Relaxed structures: Ir4Rh4Ni

The outermost plane of Ir on both faces of a (110) film of Ir4Rh4Ni was replaced by Zn, Pd or Pt. The film has 18 atoms in its cell. They relaxed, at the in-plane lattice that an earlier step gave it.

A (110) film of Ir4Rh4Ni, about 11 Å thick (on the ordered crystal's own axes), relaxed in PBEsol:
18
Lattice="5.9684 0 0 -1.1895 3.5755 0 0 0 22.426" pbc="T T F"
Rh 3.653 1.215 6.554
Rh 1.126 2.36 6.554
Ir 0 0 6.665
Ir 1.801 0.599 8.358
Ni -0.595 1.788 8.418
Ir 2.977 2.976 8.358
Rh 3.589 1.194 10.245
Rh 1.19 2.382 10.245
Ir 0 0 10.262
Rh 1.785 0.594 12.181
Ir -0.595 1.788 12.164
Rh 2.994 2.982 12.181
Ni 0 0 14.008
Ir 3.572 1.188 14.068
Ir 1.207 2.387 14.068
Ir -0.595 1.788 15.761
Rh 1.721 0.572 15.872
Rh 3.058 3.003 15.872

A (110) film of Ir4Rh4Ni, about 11 Å thick (on the ordered crystal's own axes), relaxed in r2SCAN:
18
Lattice="5.9684 0 0 -1.1895 3.5755 0 0 0 22.426" pbc="T T F"
Rh 3.657 1.217 6.512
Rh 1.122 2.359 6.512
Ir 0 0 6.634
Ir 1.798 0.598 8.335
Ir 2.981 2.977 8.335
Ni -0.595 1.788 8.401
Rh 3.588 1.194 10.233
Rh 1.191 2.382 10.233
Ir 0 0 10.253
Rh 1.785 0.594 12.193
Ir -0.595 1.788 12.173
Rh 2.993 2.982 12.193
Ni 0 0 14.025
Ir 3.576 1.19 14.091
Ir 1.203 2.386 14.091
Ir -0.595 1.788 15.792
Rh 1.717 0.571 15.914
Rh 3.062 3.004 15.914

A (110) film of Ir4Rh4Ni, about 11 Å thick (on the ordered crystal's own axes), with Zn for the outermost Ir, relaxed in PBEsol:
18
Lattice="5.9684 0 0 -1.1895 3.5755 0 0 0 22.3177" pbc="T T F"
Zn 0 0 6.481
Rh 3.645 1.213 6.546
Rh 1.134 2.363 6.546
Ir 1.809 0.602 8.321
Ir 2.97 2.974 8.321
Ni -0.595 1.788 8.4
Ir 0 0 10.21
Rh 3.597 1.197 10.197
Rh 1.182 2.379 10.197
Rh 1.777 0.591 12.121
Ir -0.595 1.788 12.108
Rh 3.002 2.984 12.121
Ni 0 0 13.918
Ir 3.564 1.186 13.997
Ir 1.214 2.39 13.997
Rh 1.729 0.575 15.771
Zn -0.595 1.788 15.836
Rh 3.05 3 15.771

A (110) film of Ir4Rh4Ni, about 11 Å thick (on the ordered crystal's own axes), with Zn for the outermost Ir, relaxed in r2SCAN:
18
Lattice="5.9684 0 0 -1.1895 3.5755 0 0 0 22.3177" pbc="T T F"
Zn 0 0 6.446
Rh 3.657 1.216 6.509
Rh 1.122 2.359 6.509
Ir 1.809 0.602 8.295
Ir 2.97 2.974 8.295
Ni -0.595 1.788 8.383
Ir 0 0 10.205
Rh 3.598 1.197 10.188
Rh 1.181 2.378 10.188
Rh 1.775 0.591 12.13
Ir -0.595 1.788 12.113
Rh 3.003 2.985 12.13
Ni 0 0 13.935
Ir 3.564 1.186 14.022
Ir 1.214 2.39 14.022
Rh 1.717 0.571 15.809
Rh 3.062 3.004 15.809
Zn -0.595 1.788 15.872

A (110) film of Ir4Rh4Ni, about 11 Å thick (on the ordered crystal's own axes), with Pd for the outermost Ir, relaxed in PBEsol:
18
Lattice="5.9684 0 0 -1.1895 3.5755 0 0 0 22.3177" pbc="T T F"
Pd 0 0 6.48
Rh 3.582 1.192 6.533
Rh 1.197 2.384 6.533
Ir 1.793 0.597 8.322
Ir 2.986 2.979 8.322
Ni -0.595 1.788 8.376
Ir 0 0 10.201
Rh 3.59 1.194 10.189
Rh 1.189 2.381 10.189
Rh 1.784 0.593 12.129
Ir -0.595 1.788 12.117
Rh 2.995 2.982 12.129
Ni 0 0 13.941
Ir 3.58 1.191 13.996
Ir 1.198 2.384 13.996
Rh 1.792 0.596 15.785
Pd -0.595 1.788 15.838
Rh 2.987 2.979 15.785

A (110) film of Ir4Rh4Ni, about 11 Å thick (on the ordered crystal's own axes), with Pd for the outermost Ir, relaxed in r2SCAN:
18
Lattice="5.9684 0 0 -1.1895 3.5755 0 0 0 22.3177" pbc="T T F"
Pd 0 0 6.424
Rh 3.577 1.19 6.495
Rh 1.202 2.385 6.495
Ir 1.786 0.594 8.299
Ir 2.993 2.981 8.299
Ni -0.595 1.788 8.36
Ir 0 0 10.195
Rh 3.589 1.194 10.177
Rh 1.19 2.382 10.177
Rh 1.785 0.594 12.141
Ir -0.595 1.788 12.123
Rh 2.994 2.982 12.141
Ni 0 0 13.958
Ir 3.588 1.194 14.019
Ir 1.191 2.382 14.019
Rh 1.796 0.598 15.823
Rh 2.983 2.978 15.823
Pd -0.595 1.788 15.893

A (110) film of Ir4Rh4Ni, about 11 Å thick (on the ordered crystal's own axes), with Pt for the outermost Ir, relaxed in PBEsol:
18
Lattice="5.9684 0 0 -1.1895 3.5755 0 0 0 22.3177" pbc="T T F"
Pt 0 0 6.524
Rh 3.604 1.199 6.515
Rh 1.175 2.377 6.515
Ir 1.806 0.601 8.318
Ir 2.973 2.975 8.318
Ni -0.595 1.788 8.376
Ir 0 0 10.202
Rh 3.59 1.194 10.188
Rh 1.189 2.381 10.188
Rh 1.784 0.593 12.13
Ir -0.595 1.788 12.116
Rh 2.995 2.982 12.13
Ni 0 0 13.942
Ir 3.568 1.187 14
Ir 1.211 2.389 14
Rh 1.77 0.589 15.803
Pt -0.595 1.788 15.794
Rh 3.009 2.987 15.803

A (110) film of Ir4Rh4Ni, about 11 Å thick (on the ordered crystal's own axes), with Pt for the outermost Ir, relaxed in r2SCAN:
18
Lattice="5.9684 0 0 -1.1895 3.5755 0 0 0 22.3177" pbc="T T F"
Pt 0 0 6.48
Rh 3.602 1.198 6.476
Rh 1.177 2.377 6.476
Ir 1.8 0.599 8.295
Ir 2.978 2.977 8.295
Ni -0.595 1.788 8.361
Ir 0 0 10.195
Rh 3.589 1.194 10.176
Rh 1.19 2.382 10.176
Rh 1.785 0.594 12.142
Ir -0.595 1.788 12.122
Rh 2.994 2.982 12.142
Ni 0 0 13.957
Ir 3.573 1.189 14.023
Ir 1.206 2.387 14.023
Rh 1.772 0.59 15.842
Pt -0.595 1.788 15.838
Rh 3.007 2.986 15.842
